Relaxed structures from a DFT study of interstitial Pd in InP (F-43m)

They can include metastable forms and reference structures, such as a clean host or a free molecule. Learned potentials proposed many of the starting structures, and made any amorphous part.

A periodic cell (In27P27Pd, charge +2), relaxed in r2SCAN+rVV10:
55
Lattice="-8.8286 0 8.8286 0 8.8286 8.8286 -8.8286 8.8286 0" pbc="T T T"
In -5.916 5.905 0.066
In -2.896 0.124 2.895
In -5.886 2.95 2.943
In -8.83 5.883 2.949
In -2.945 5.864 2.947
In -5.89 8.795 2.952
P -4.415 4.388 4.419
P -7.357 7.323 4.422
P -10.265 10.309 4.441
In -5.889 0.125 5.891
In -8.833 2.951 5.889
In -2.94 2.95 5.888
In -11.716 5.904 5.862
In -5.887 5.864 5.888
In -0.062 5.906 5.92
In -8.827 8.797 5.887
In -2.948 8.792 5.892
In -5.888 11.653 5.89
P -7.357 4.389 7.361
P -10.294 7.336 7.373
P -4.417 7.32 7.36
P -7.372 10.245 7.378
P -13.22 10.291 7.384
P -10.3 13.208 7.379
In -5.886 2.952 8.834
In -8.828 5.866 8.829
In -11.763 8.809 8.842
In -5.884 8.794 8.828
In -8.827 11.744 8.834
In -11.771 14.711 8.832
In -8.878 0.124 8.877
P -10.304 4.395 10.297
P -13.23 7.336 10.312
P -7.37 7.334 10.297
P -16.16 10.305 10.336
P -10.3 10.276 10.306
P -4.44 10.308 10.268
P -13.224 13.209 10.304
P -7.375 13.212 10.307
P -10.299 16.173 10.303
In -5.853 5.909 11.713
In -8.813 2.986 11.783
In -8.836 8.809 11.768
In -11.772 11.743 11.779
P -10.306 7.334 13.234
P -13.228 10.245 13.234
P -7.38 10.294 13.224
P -10.3 13.213 13.232
P -13.193 16.2 13.201
P -16.135 13.235 13.297
Pd -14.744 14.984 14.689
P -13.304 13.25 16.131
P -10.336 10.308 16.162
P -16.231 16.197 16.241
In -11.799 11.813 17.636

A periodic cell (In27P27Pd, charge +2, atomic moments summing to 1.3 μB), relaxed in r2SCAN+rVV10:
55
Lattice="-8.8286 0 8.8286 0 8.8286 8.8286 -8.8286 8.8286 0" pbc="T T T"
In -0.061 0.086 0.048
In -5.894 5.89 0.09
In -2.898 0.086 2.887
In -5.885 2.952 2.953
In -8.822 5.882 2.955
In -2.952 5.871 2.955
In -5.888 8.802 2.956
P -4.417 4.401 4.424
P -7.355 7.336 4.421
P -10.281 10.303 4.446
In -5.889 0.109 5.888
In -8.823 2.952 5.891
In -2.949 2.952 5.889
In -11.688 5.888 5.885
In -5.886 5.877 5.89
In -0.093 5.888 5.892
In -8.82 8.803 5.889
In -2.951 8.802 5.894
In -5.883 11.658 5.894
P -7.353 4.401 7.359
P -4.415 7.334 7.362
P -10.289 7.351 7.378
P -13.22 10.295 7.382
P -7.369 10.258 7.379
P -10.303 13.215 7.385
In -11.78 2.966 8.826
In -5.887 2.951 8.824
In -8.821 5.872 8.823
In -2.948 5.886 8.828
In -11.761 8.817 8.843
In -5.881 8.803 8.826
In -8.824 11.75 8.836
P -10.306 4.419 10.297
P -13.225 7.351 10.315
P -7.374 7.353 10.295
P -16.158 10.299 10.321
P -10.299 10.287 10.304
P -4.439 10.309 10.283
P -13.221 13.213 10.302
P -7.374 13.216 10.313
P -10.297 16.164 10.307
In -5.883 5.888 11.682
In -8.847 2.954 11.752
In -8.837 8.822 11.767
In -11.769 11.748 11.779
P -10.309 7.353 13.23
P -13.227 10.258 13.235
P -7.376 10.299 13.227
P -10.293 13.215 13.23
P -13.202 16.177 13.222
P -16.142 13.234 13.294
Pd -14.768 14.947 14.666
P -13.295 13.26 16.138
P -10.323 10.309 16.163
P -16.212 16.177 16.231

A periodic cell (In27P27Pd, charge +4), relaxed in r2SCAN+rVV10:
55
Lattice="-8.8286 0 8.8286 0 8.8286 8.8286 -8.8286 8.8286 0" pbc="T T T"
In -0.011 0.018 0.008
In -5.929 5.903 0.04
In -8.787 5.888 2.934
In -5.896 8.817 2.942
In -5.892 2.949 2.965
In -2.963 5.899 2.968
P -4.42 4.396 4.416
P -7.353 7.345 4.42
P -10.298 10.304 4.408
In -11.566 5.974 5.797
In -5.924 0.032 5.922
In -2.973 2.939 5.884
In -8.792 2.951 5.908
In -5.875 5.906 5.883
In -8.845 8.83 5.867
In -2.909 8.806 5.917
In -5.903 11.559 5.861
In -8.865 14.707 5.917
P -10.308 13.19 7.348
P -7.335 4.419 7.356
P -4.406 7.338 7.362
P -10.284 7.382 7.416
P -7.396 10.25 7.4
P -13.242 10.283 7.362
In -5.89 2.946 8.81
In -11.736 2.971 8.818
In -8.806 5.886 8.833
In -2.922 5.88 8.792
In -5.867 8.823 8.836
In -11.81 8.854 8.868
In -8.864 11.777 8.86
P -10.309 4.437 10.293
P -13.246 7.326 10.306
P -7.395 7.388 10.302
P -16.161 10.286 10.293
P -10.316 10.286 10.323
P -4.428 10.324 10.275
P -13.199 13.202 10.26
P -7.356 13.199 10.304
P -10.28 16.138 10.287
In -5.806 5.951 11.584
In -8.833 2.955 11.7
In -2.886 8.868 11.661
In -8.862 8.856 11.816
In -11.782 11.785 11.804
P -10.294 7.319 13.249
P -13.19 10.209 13.223
P -7.358 10.288 13.247
P -10.236 13.204 13.22
P -16.182 13.209 13.296
P -13.251 16.207 13.288
Pd -14.265 14.224 14.275
P -10.288 10.301 16.181
P -13.3 13.244 16.178
P -16.211 16.174 16.202

A periodic cell (In27P27Pd, charge +4, atomic moments summing to 1.2 μB), relaxed in r2SCAN+rVV10:
55
Lattice="-8.8286 0 8.8286 0 8.8286 8.8286 -8.8286 8.8286 0" pbc="T T T"
In -0.01 0.026 0.015
In -5.917 5.917 0.058
In -2.869 0.05 2.864
In -8.799 5.892 2.939
In -5.893 8.808 2.945
In -5.887 2.956 2.957
In -2.957 5.89 2.955
P -4.413 4.399 4.415
P -7.352 7.338 4.421
P -10.291 10.299 4.433
In -5.901 0.048 5.91
In -8.794 2.937 5.894
In -2.957 2.959 5.888
In -11.567 5.899 5.853
In -5.882 5.889 5.882
In -0.053 5.918 5.923
In -8.826 8.823 5.871
In -2.942 8.806 5.899
In -5.891 11.569 5.88
P -7.347 4.404 7.356
P -4.418 7.335 7.358
P -10.286 7.381 7.398
P -13.228 10.289 7.357
P -7.396 10.262 7.397
P -10.306 13.217 7.36
In -11.721 2.913 8.832
In -5.886 2.939 8.799
In -8.82 5.878 8.819
In -2.937 5.891 8.803
In -5.875 8.822 8.825
In -11.794 8.857 8.856
In -8.851 11.793 8.853
P -10.302 4.419 10.3
P -13.232 7.344 10.31
P -7.396 7.38 10.29
P -16.153 10.284 10.298
P -10.301 10.291 10.308
P -4.429 10.297 10.29
P -13.211 13.196 10.259
P -7.355 13.217 10.31
P -10.287 16.146 10.292
In -5.855 5.9 11.575
In -8.837 2.915 11.711
In -8.854 8.856 11.799
In -11.777 11.776 11.782
P -10.305 7.34 13.238
P -13.211 10.236 13.218
P -7.349 10.286 13.235
P -10.247 13.193 13.216
P -16.2 13.251 13.298
P -13.249 16.196 13.263
Pd -14.28 14.278 14.288
P -10.29 10.28 16.158
P -13.29 13.258 16.2
P -16.196 16.193 16.203

A periodic cell (In27P27Pd), relaxed in r2SCAN+rVV10:
55
Lattice="-8.8286 0 8.8286 0 8.8286 8.8286 -8.8286 8.8286 0" pbc="T T T"
In -2.911 2.911 0.012
In -5.864 5.866 0.006
In -2.902 0.01 2.905
In -0.012 2.909 2.912
In -8.808 5.885 2.938
In -2.938 5.88 2.942
In -5.884 8.815 2.94
P -4.41 4.404 4.413
P -7.353 7.352 4.423
P -10.293 10.287 4.421
In -8.817 2.936 5.888
In -11.682 5.89 5.884
In -5.88 5.878 5.885
In -0.004 5.869 5.869
In -8.823 8.827 5.893
In -2.938 8.817 5.887
In -5.89 11.686 5.889
In -11.772 11.761 5.882
P -10.301 13.231 7.349
P -7.357 4.413 7.36
P -10.29 7.375 7.383
P -4.419 7.355 7.359
P -13.242 10.293 7.354
P -7.378 10.294 7.384
In -5.887 2.934 8.818
In -8.828 5.886 8.833
In -2.936 5.884 8.811
In -11.78 8.843 8.844
In -5.888 8.832 8.832
In -8.845 11.785 8.846
P -10.295 4.408 10.299
P -13.236 7.349 10.304
P -7.379 7.378 10.295
P -16.174 10.28 10.29
P -10.313 10.31 10.316
P -4.413 10.29 10.3
P -13.23 13.229 10.271
P -7.346 13.232 10.303
P -10.279 16.165 10.282
In -5.886 5.887 11.685
In -8.842 8.844 11.784
In -11.787 11.788 11.786
In -5.882 11.763 11.773
P -10.3 7.35 13.242
P -13.233 10.269 13.236
P -7.351 10.293 13.246
P -16.215 13.218 13.213
P -10.268 13.229 13.232
P -13.21 16.213 13.209
Pd -14.373 14.36 14.385
In -14.692 17.652 14.694
P -10.285 10.28 16.18
P -13.21 13.216 16.217
P -16.166 16.165 16.172
In -17.635 17.64 17.638

A periodic cell (In27P27Pd, charge +1, atomic moments summing to 0.7 μB), relaxed in r2SCAN+rVV10:
55
Lattice="-8.8286 0 8.8286 0 8.8286 8.8286 -8.8286 8.8286 0" pbc="T T T"
In -5.914 5.899 0.052
In -2.902 0.103 2.901
In -5.89 2.947 2.944
In -2.946 5.867 2.948
In -5.889 8.799 2.949
P -4.414 4.392 4.42
P -7.358 7.33 4.42
P -10.271 10.309 4.438
In -5.887 0.098 5.889
In -8.833 2.946 5.887
In -11.728 5.898 5.864
In -5.887 5.866 5.888
In -0.049 5.897 5.916
In -8.828 8.802 5.888
In -2.948 8.798 5.89
In -5.889 11.677 5.889
In -11.769 11.773 5.891
P -7.356 4.393 7.361
P -10.294 7.338 7.37
P -4.414 7.326 7.362
P -13.223 10.292 7.38
P -7.369 10.257 7.375
P -10.299 13.214 7.378
In -8.827 5.867 8.829
In -11.765 8.807 8.838
In -5.885 8.799 8.83
In -8.829 11.745 8.836
In -14.713 11.774 8.834
In -11.768 14.708 8.835
In -8.874 0.103 8.873
P -10.304 4.402 10.3
P -13.234 7.339 10.31
P -7.365 7.337 10.299
P -16.165 10.307 10.331
P -10.298 10.274 10.306
P -4.437 10.31 10.274
P -13.225 13.214 10.304
P -7.373 13.218 10.307
P -10.3 16.179 10.304
In -5.857 5.898 11.725
In -8.821 2.972 11.778
In -8.832 8.807 11.771
In -11.77 11.744 11.776
In -8.833 14.71 11.774
P -10.305 7.338 13.239
P -13.232 10.257 13.236
P -7.375 10.295 13.228
P -10.3 13.217 13.232
P -13.189 16.209 13.195
P -16.152 13.234 13.279
Pd -14.744 14.973 14.688
P -13.287 13.249 16.149
P -10.331 10.31 16.166
P -16.237 16.208 16.245
In -11.792 11.802 17.642

A periodic cell (In27P27Pd, charge +3, atomic moments summing to 0.6 μB), relaxed in r2SCAN+rVV10:
55
Lattice="-8.8286 0 8.8286 0 8.8286 8.8286 -8.8286 8.8286 0" pbc="T T T"
In -0.063 0.105 0.053
In -5.895 5.895 0.102
In -2.893 0.106 2.883
In -5.883 2.955 2.955
In -8.82 5.887 2.956
In -2.951 5.87 2.955
In -5.889 8.8 2.957
P -4.416 4.397 4.424
P -7.354 7.331 4.423
P -10.278 10.303 4.45
In -5.89 0.131 5.886
In -8.823 2.955 5.893
In -2.951 2.955 5.888
In -11.676 5.892 5.881
In -5.886 5.877 5.89
In -0.106 5.895 5.898
In -8.82 8.802 5.888
In -2.952 8.8 5.895
In -5.882 11.639 5.896
P -7.353 4.397 7.358
P -10.288 7.347 7.38
P -4.417 7.33 7.36
P -7.374 10.25 7.381
P -13.218 10.289 7.386
P -10.304 13.207 7.386
In -11.785 2.976 8.822
In -5.887 2.955 8.823
In -8.822 5.87 8.823
In -2.951 5.889 8.825
In -11.758 8.818 8.846
In -5.881 8.801 8.826
In -8.823 11.752 8.837
P -10.306 4.412 10.298
P -13.223 7.348 10.317
P -7.378 7.349 10.293
P -16.153 10.299 10.324
P -10.3 10.286 10.304
P -4.444 10.307 10.279
P -13.219 13.207 10.3
P -7.374 13.211 10.315
P -10.298 16.159 10.306
In -5.878 5.896 11.668
In -8.839 2.965 11.758
In -8.84 8.823 11.764
In -11.77 11.75 11.781
P -10.31 7.35 13.227
P -13.225 10.249 13.232
P -7.381 10.295 13.223
P -10.29 13.21 13.227
P -13.206 16.163 13.226
P -16.125 13.236 13.311
Pd -14.769 14.96 14.663
P -13.308 13.261 16.124
P -10.327 10.307 16.16
P -16.207 16.163 16.226

A periodic cell (In27P27Pd, charge +3, atomic moments summing to 1.9 μB), relaxed in r2SCAN+rVV10:
55
Lattice="-8.8286 0 8.8286 0 8.8286 8.8286 -8.8286 8.8286 0" pbc="T T T"
In -0.061 0.099 0.053
In -5.893 5.88 0.105
In -2.897 0.098 2.884
In -5.886 2.954 2.954
In -8.824 5.885 2.953
In -2.949 5.875 2.956
In -5.889 8.814 2.955
P -4.419 4.4 4.426
P -7.36 7.331 4.421
P -10.283 10.308 4.448
In -5.89 0.121 5.886
In -8.818 2.953 5.886
In -2.952 2.951 5.893
In -11.676 5.878 5.885
In -5.884 5.891 5.89
In -0.107 5.882 5.898
In -8.823 8.816 5.888
In -2.945 8.814 5.894
In -5.88 11.663 5.897
P -7.349 4.399 7.357
P -10.287 7.342 7.377
P -4.411 7.334 7.364
P -13.219 10.294 7.385
P -7.37 10.255 7.379
P -10.308 13.209 7.387
In -11.778 2.967 8.824
In -5.882 2.95 8.823
In -8.818 5.875 8.824
In -2.946 5.885 8.829
In -11.764 8.821 8.841
In -5.88 8.815 8.828
In -8.827 11.753 8.838
P -10.305 4.417 10.298
P -13.228 7.343 10.322
P -7.372 7.349 10.293
P -16.154 10.306 10.322
P -10.303 10.276 10.305
P -4.442 10.316 10.281
P -13.216 13.209 10.296
P -7.38 13.209 10.32
P -10.298 16.165 10.305
In -5.878 5.883 11.666
In -8.848 2.949 11.752
In -8.836 8.829 11.766
In -11.768 11.751 11.779
P -10.308 7.348 13.232
P -13.23 10.253 13.239
P -7.379 10.3 13.221
P -10.289 13.208 13.228
P -13.203 16.153 13.229
P -16.141 13.236 13.293
Pd -14.788 14.943 14.646
P -13.296 13.264 16.143
P -10.321 10.314 16.16
P -16.204 16.152 16.23

A periodic cell (In27P27Pd, charge +2, atomic moments summing to 1.3 μB), relaxed in r2SCAN+rVV10:
55
Lattice="-8.8286 0 8.8286 0 8.8286 8.8286 -8.8286 8.8286 0" pbc="T T T"
In -2.94 2.924 0.024
In -6.051 8.821 2.943
In -5.87 2.923 2.953
In -2.92 5.816 2.976
In -8.849 11.755 2.955
P -4.417 4.385 4.432
P -10.298 10.273 4.422
P -7.363 7.31 4.459
In -8.797 2.92 5.92
In -11.778 5.886 5.892
In -5.858 5.863 5.912
In -0.006 5.884 5.889
In -8.834 8.829 5.891
In -11.762 11.755 5.874
In -5.942 11.828 5.911
In -2.925 8.814 5.959
P -13.268 10.305 7.331
P -10.325 13.241 7.35
P -7.343 4.403 7.376
P -10.264 7.312 7.363
P -4.418 7.343 7.378
P -7.351 10.269 7.368
In -11.777 8.826 8.68
In -2.938 5.898 8.837
In -14.71 11.758 8.839
In -8.807 11.828 8.776
In -5.932 14.699 8.787
In -8.851 17.637 8.837
In -8.806 5.864 8.862
In -5.873 8.824 8.853
P -10.291 4.391 10.304
P -13.216 7.306 10.337
P -7.346 7.345 10.306
P -16.22 10.305 10.279
P -10.256 10.274 10.32
P -4.406 10.283 10.315
P -7.349 13.226 10.328
P -13.267 13.261 10.284
P -10.299 16.167 10.318
Pd -12.158 9.225 11.405
In -5.887 5.899 11.786
In -8.769 8.812 11.802
In -11.767 11.933 11.773
In -8.833 14.711 11.773
In -11.772 17.645 11.78
P -10.31 7.359 13.243
P -16.203 13.24 13.225
P -13.233 10.269 13.293
P -7.341 10.295 13.262
P -10.26 13.236 13.294
P -13.234 16.168 13.252
In -14.714 17.637 14.703
P -10.288 10.297 16.207
P -13.222 13.224 16.201
P -16.199 16.188 16.181

A periodic cell (In27P27Pd, charge +2, atomic moments summing to 1.3 μB), relaxed in r2SCAN+rVV10:
55
Lattice="-8.8286 0 8.8286 0 8.8286 8.8286 -8.8286 8.8286 0" pbc="T T T"
In -8.833 5.931 2.939
In -5.924 3.03 2.996
In -11.744 8.837 3.05
In -8.783 11.758 2.993
P -7.347 7.371 4.423
P -4.362 4.411 4.453
P -10.256 10.3 4.46
In -8.772 3.03 5.845
In -11.739 5.906 5.922
In -5.907 5.884 5.862
In -14.672 8.835 5.921
In -8.809 8.82 5.925
In -11.746 11.752 5.926
In -8.788 14.699 5.935
P -7.318 4.413 7.412
P -10.268 7.349 7.397
P -4.36 7.317 7.41
P -13.208 10.286 7.395
P -7.339 10.306 7.367
P -10.257 13.208 7.375
Pd -3.141 9.106 8.633
In -11.743 3.075 8.859
In -14.676 5.907 8.862
In -8.803 5.896 8.862
In -17.534 8.839 8.86
In -11.738 8.828 8.861
In -5.969 8.828 8.852
In -14.674 11.755 8.858
In -8.806 11.756 8.863
In -11.741 14.616 8.857
P -13.202 7.352 10.332
P -10.265 10.284 10.332
P -13.221 13.212 10.343
P -7.355 13.267 10.298
P -10.331 16.237 10.261
P -10.24 4.415 10.366
P -7.324 7.327 10.361
P -16.134 10.302 10.353
P -4.395 10.296 10.376
In -11.742 5.9 11.803
In -14.669 8.82 11.796
In -8.8 8.834 11.798
In -11.733 11.758 11.79
In -14.669 14.696 11.814
P -10.298 13.266 13.244
P -10.24 7.331 13.277
P -13.226 10.31 13.262
P -7.324 10.286 13.273
P -16.153 13.238 13.279
P -13.222 16.172 13.282
In -11.731 8.846 14.632
In -14.686 11.776 14.742
P -10.216 10.3 16.219
P -13.229 13.256 16.198
P -16.139 16.174 16.203

A periodic cell (In27P27Pd, charge +2), relaxed in r2SCAN+rVV10:
55
Lattice="-8.8286 0 8.8286 0 8.8286 8.8286 -8.8286 8.8286 0" pbc="T T T"
In -2.939 2.92 0.019
In -5.878 2.923 2.954
In -2.926 5.825 2.967
In -6.031 8.864 2.996
In -8.852 11.755 2.958
P -4.422 4.386 4.428
P -10.3 10.265 4.424
P -7.371 7.292 4.454
In -8.806 2.914 5.919
In -5.863 5.859 5.916
In -8.828 8.827 5.897
In -2.939 8.811 5.938
In -11.768 11.754 5.871
P -13.268 10.299 7.328
P -10.323 13.237 7.341
P -7.348 4.392 7.377
P -10.274 7.292 7.354
P -4.422 7.338 7.38
P -7.356 10.286 7.366
In -11.727 8.867 8.694
In -14.714 5.907 8.831
In -2.935 5.895 8.832
In -5.876 8.835 8.841
In -14.713 11.747 8.842
In -8.804 11.861 8.806
In -8.844 17.635 8.831
In -8.807 5.862 8.861
P -10.293 4.386 10.301
P -13.209 7.336 10.347
P -7.342 7.344 10.298
P -16.227 10.298 10.285
P -10.253 10.262 10.293
P -4.409 10.283 10.315
P -7.332 13.243 10.329
P -13.268 13.253 10.281
P -10.303 16.166 10.314
Pd -12.149 9.204 11.409
In -5.89 5.897 11.783
In -8.784 8.812 11.786
In -11.78 11.898 11.761
In -8.842 14.707 11.772
In -11.774 17.646 11.776
P -10.313 7.353 13.237
P -16.206 13.238 13.228
P -13.238 16.166 13.247
P -13.259 10.263 13.297
P -7.348 10.286 13.257
P -10.274 13.208 13.276
In -8.833 5.897 14.717
In -14.738 11.86 14.745
In -11.779 14.705 14.706
In -14.719 17.636 14.707
P -10.295 10.283 16.203
P -13.219 13.241 16.22
P -16.189 16.172 16.191

A periodic cell (In27P27Pd, charge +1, atomic moments summing to 0.6 μB), relaxed in r2SCAN+rVV10:
55
Lattice="-8.8286 0 8.8286 0 8.8286 8.8286 -8.8286 8.8286 0" pbc="T T T"
In -2.945 2.932 0.059
In -5.889 5.88 0.064
In -8.813 8.849 0.057
In -5.885 2.931 2.991
In -8.802 5.879 2.986
In -2.949 5.872 2.989
In -11.762 8.84 2.983
In -5.886 8.783 2.987
In -8.862 11.767 2.986
P -4.416 4.399 4.46
P -7.356 7.338 4.47
P -10.303 10.288 4.465
In -8.806 2.929 5.942
In -5.885 5.869 5.928
In -14.708 8.837 5.938
In -8.852 8.799 5.914
In -11.772 11.771 5.925
In -0.021 5.964 5.961
In -2.925 8.839 5.957
In -5.938 11.803 6.058
P -7.351 4.404 7.404
P -10.313 7.327 7.391
P -4.428 7.36 7.389
P -13.229 10.289 7.397
P -7.39 10.256 7.408
P -10.297 13.235 7.399
In -2.901 5.969 8.847
In -14.699 11.769 8.846
In -8.844 5.864 8.858
In -11.784 8.803 8.857
In -5.888 8.826 8.877
In -8.834 11.773 8.874
P -10.308 4.405 10.341
P -13.236 7.338 10.345
P -7.382 7.348 10.321
P -10.289 10.254 10.323
P -4.42 10.281 10.346
P -13.211 13.247 10.292
P -7.355 13.218 10.345
P -16.165 10.305 10.361
P -10.27 16.19 10.365
In -5.877 6.009 11.813
In -8.822 8.824 11.825
In -11.63 11.804 11.782
Pd -14.305 12.134 12.195
P -10.319 7.362 13.276
P -13.252 10.267 13.284
P -7.352 10.282 13.289
P -16.236 13.243 13.3
P -10.255 13.246 13.31
P -13.218 16.201 13.304
In -11.782 14.686 14.748
P -10.289 10.3 16.244
P -13.233 13.244 16.262
P -16.165 16.191 16.251

A periodic cell (In27P27Pd), relaxed in r2SCAN+rVV10:
55
Lattice="-8.8286 0 8.8286 0 8.8286 8.8286 -8.8286 8.8286 0" pbc="T T T"
In -2.928 2.962 0.054
In -5.873 5.905 0.061
In -8.818 8.848 0.059
In -5.876 2.966 3.003
In -8.822 5.907 2.995
In -2.936 5.907 3.006
In -11.765 8.854 2.999
In -5.877 8.851 2.994
In -8.819 11.795 3.002
P -4.407 4.432 4.477
P -7.34 7.368 4.459
P -10.304 10.331 4.465
In -8.816 2.953 5.936
In -11.775 5.883 5.915
In -5.882 5.91 5.942
In -14.7 8.851 5.949
In -8.817 8.854 5.882
In -8.812 14.731 5.948
In -11.766 11.799 5.952
P -7.34 4.415 7.403
P -10.332 7.355 7.39
P -4.385 7.367 7.392
P -13.235 10.322 7.419
P -7.313 10.377 7.372
P -10.292 13.265 7.415
Pd -8.572 8.607 8.64
In -8.817 5.848 8.883
In -11.779 8.841 8.881
In -5.812 8.854 8.862
In -14.706 11.793 8.889
In -8.801 11.811 8.872
In -11.762 14.738 8.883
P -10.298 4.425 10.367
P -7.304 7.346 10.389
P -13.234 7.37 10.365
P -16.178 10.319 10.359
P -10.275 10.314 10.352
P -4.397 10.327 10.362
P -13.22 13.25 10.353
P -7.343 13.264 10.365
P -10.294 16.204 10.358
In -8.793 8.828 11.835
In -11.746 11.787 11.816
In -14.668 14.712 11.849
P -10.278 7.362 13.298
P -13.215 10.306 13.284
P -7.337 10.313 13.301
P -16.174 13.26 13.296
P -10.281 13.251 13.294
P -13.228 16.207 13.303
In -14.66 11.818 14.73
In -11.744 8.848 14.756
P -10.286 10.313 16.241
P -13.226 13.26 16.249
P -16.171 16.201 16.248

A periodic cell (In27P27Pd), relaxed in r2SCAN+rVV10:
55
Lattice="-8.8286 0 8.8286 0 8.8286 8.8286 -8.8286 8.8286 0" pbc="T T T"
In -2.966 2.966 0.01
In -5.922 5.907 0.015
In -2.957 5.904 2.947
In -5.919 8.852 2.944
In -2.96 0.034 2.961
In -5.907 2.977 2.953
P -4.425 4.432 4.418
P -7.383 7.384 4.425
P -10.314 10.332 4.421
In -5.906 0.015 5.892
In -2.954 2.971 5.892
Pd -8.952 5.65 5.942
In -5.885 5.902 5.897
In -0.009 5.898 5.89
In -2.958 8.832 5.893
In -8.853 8.874 5.91
In -5.899 11.792 5.894
P -7.343 4.407 7.378
P -10.332 7.397 7.383
P -4.431 7.378 7.375
P -13.257 10.316 7.35
P -7.367 10.326 7.375
P -10.314 13.264 7.368
In -2.954 5.912 8.839
In -0.035 8.839 8.838
In -11.819 8.852 8.848
In -5.895 8.861 8.841
In -8.848 11.796 8.839
In -8.837 5.896 8.852
In -14.714 11.766 8.851
P -10.32 4.428 10.304
P -13.273 7.364 10.317
P -7.366 7.38 10.302
P -16.216 10.312 10.3
P -10.312 10.303 10.298
P -4.43 10.326 10.319
P -13.266 13.267 10.3
P -7.385 13.263 10.319
P -10.325 16.206 10.323
In -11.837 11.745 11.736
In -8.843 2.971 11.774
In -5.898 5.918 11.777
In -8.845 8.84 11.774
In -8.865 14.726 11.791
P -10.311 7.366 13.249
P -7.365 10.305 13.237
P -10.378 13.215 13.203
P -16.192 13.26 13.245
P -13.27 10.296 13.26
P -13.256 16.209 13.252
In -8.861 11.725 14.708
In -11.82 14.718 14.727
P -10.334 10.304 16.203
P -13.273 13.258 16.208
P -16.209 16.204 16.195

A periodic cell (In27P27Pd, charge +4), relaxed in r2SCAN+rVV10:
55
Lattice="-8.8286 0 8.8286 0 8.8286 8.8286 -8.8286 8.8286 0" pbc="T T T"
In -2.936 2.922 0.033
In -6.089 8.823 2.922
In -5.857 2.921 2.954
In -2.896 5.791 2.997
In -11.773 8.82 2.952
In -8.852 11.752 2.964
P -4.417 4.379 4.439
P -10.302 10.269 4.421
P -7.362 7.304 4.461
In -8.798 2.926 5.922
In -5.851 5.87 5.913
In -8.842 8.833 5.883
In -11.759 11.752 5.874
In -5.957 11.837 5.915
In -8.824 14.708 5.904
In -2.906 8.81 5.978
P -13.287 10.315 7.325
P -7.353 4.415 7.367
P -10.267 7.306 7.363
P -4.417 7.343 7.378
P -7.35 10.255 7.368
P -10.333 13.237 7.353
In -11.798 8.833 8.636
In -5.896 2.946 8.829
In -2.937 5.907 8.84
In -8.801 11.836 8.758
In -5.94 14.693 8.776
In -8.856 17.637 8.84
In -8.807 5.873 8.868
In -5.862 8.829 8.858
P -10.281 4.382 10.301
P -7.342 7.344 10.302
P -10.278 10.24 10.344
P -16.225 10.314 10.265
P -4.402 10.279 10.316
P -7.348 13.219 10.343
P -13.281 13.266 10.272
P -10.303 16.17 10.317
P -13.176 7.313 10.379
Pd -12.153 9.217 11.409
In -5.888 5.907 11.789
In -8.742 8.812 11.815
In -11.781 11.965 11.758
In -8.844 14.719 11.766
P -10.301 7.354 13.244
P -16.202 13.237 13.219
P -13.238 16.17 13.248
P -13.211 10.238 13.278
P -7.338 10.303 13.264
P -10.261 13.23 13.294
In -5.887 8.81 14.697
In -11.788 14.721 14.708
P -10.283 10.3 16.21
P -13.209 13.217 16.202
P -16.195 16.191 16.186

A periodic cell (In27P27Pd), relaxed in r2SCAN+rVV10:
55
Lattice="-8.8286 0 8.8286 0 8.8286 8.8286 -8.8286 8.8286 0" pbc="T T T"
In -0.011 0.009 0.001
In -2.946 2.949 0.008
In -0.008 2.936 2.937
In -2.939 5.862 2.949
In -5.909 8.826 2.941
In -5.889 2.948 2.95
P -4.422 4.416 4.422
P -7.367 7.354 4.416
P -10.309 10.298 4.415
In -5.894 0.008 5.886
In -2.954 2.941 5.884
In -8.836 2.953 5.884
In -5.891 5.896 5.884
In -8.839 8.829 5.883
In -2.946 8.835 5.911
In -5.909 11.79 5.899
In -8.812 14.685 5.913
P -7.363 4.42 7.353
P -10.302 7.353 7.356
P -4.424 7.358 7.36
P -13.254 10.304 7.358
P -7.365 10.289 7.357
P -10.317 13.234 7.362
In -5.897 2.952 8.823
In -8.832 5.894 8.827
In -2.953 5.891 8.828
In -11.781 8.826 8.811
In -5.889 8.837 8.832
In -8.823 11.783 8.818
In -5.924 14.697 8.807
P -10.295 4.415 10.298
P -13.275 7.334 10.274
P -7.36 7.357 10.296
P -16.19 10.303 10.293
P -10.297 10.316 10.289
P -4.419 10.303 10.305
P -13.255 13.246 10.295
P -7.367 13.237 10.313
P -10.309 16.188 10.299
In -5.891 5.893 11.769
Pd -11.756 8.681 11.798
In -8.812 8.827 11.776
In -2.953 8.829 11.774
In -11.78 11.787 11.769
In -8.841 14.721 11.771
P -7.362 10.308 13.249
P -16.192 13.237 13.23
P -10.307 13.248 13.245
P -13.252 16.186 13.247
P -10.268 7.339 13.285
P -13.264 10.323 13.255
In -11.781 14.717 14.717
P -10.301 10.313 16.191
P -13.244 13.24 16.191
P -16.196 16.195 16.186

A periodic cell (In27P27Pd, charge +3, atomic moments summing to 0.6 μB), relaxed in r2SCAN+rVV10:
55
Lattice="-8.8286 0 8.8286 0 8.8286 8.8286 -8.8286 8.8286 0" pbc="T T T"
In -2.939 2.923 0.027
In -5.867 2.922 2.953
In -2.909 5.806 2.984
In -6.065 8.841 2.955
In -8.851 11.755 2.96
P -4.42 4.382 4.434
P -10.301 10.267 4.421
P -7.366 7.301 4.455
In -8.802 2.923 5.919
In -5.858 5.866 5.913
In -8.836 8.831 5.887
In -11.761 11.755 5.871
In -5.944 11.845 5.918
In -8.827 14.714 5.897
In -2.918 8.812 5.963
P -13.274 10.308 7.327
P -7.35 4.404 7.372
P -10.268 7.304 7.359
P -4.418 7.339 7.377
P -7.352 10.263 7.369
P -10.326 13.235 7.351
In -11.767 8.847 8.661
In -2.936 5.902 8.835
In -14.718 11.763 8.833
In -8.8 11.843 8.778
In -5.923 14.71 8.795
In -8.852 17.639 8.837
In -8.808 5.868 8.863
In -5.868 8.827 8.853
P -10.287 4.384 10.302
P -7.344 7.342 10.302
P -16.224 10.307 10.275
P -10.264 10.255 10.326
P -4.406 10.28 10.315
P -7.343 13.227 10.334
P -13.274 13.259 10.277
P -10.301 16.166 10.316
P -13.197 7.312 10.358
Pd -12.158 9.217 11.402
In -5.888 5.903 11.786
In -8.759 8.81 11.805
In -11.779 11.947 11.767
In -8.84 14.713 11.769
In -11.773 17.647 11.778
P -10.305 7.351 13.244
P -16.202 13.236 13.223
P -13.236 16.166 13.249
P -13.229 10.254 13.288
P -7.342 10.295 13.262
P -10.267 13.226 13.289
In -11.784 14.716 14.714
In -14.715 17.639 14.701
P -10.288 10.295 16.207
P -13.218 13.224 16.207
P -16.194 16.185 16.187
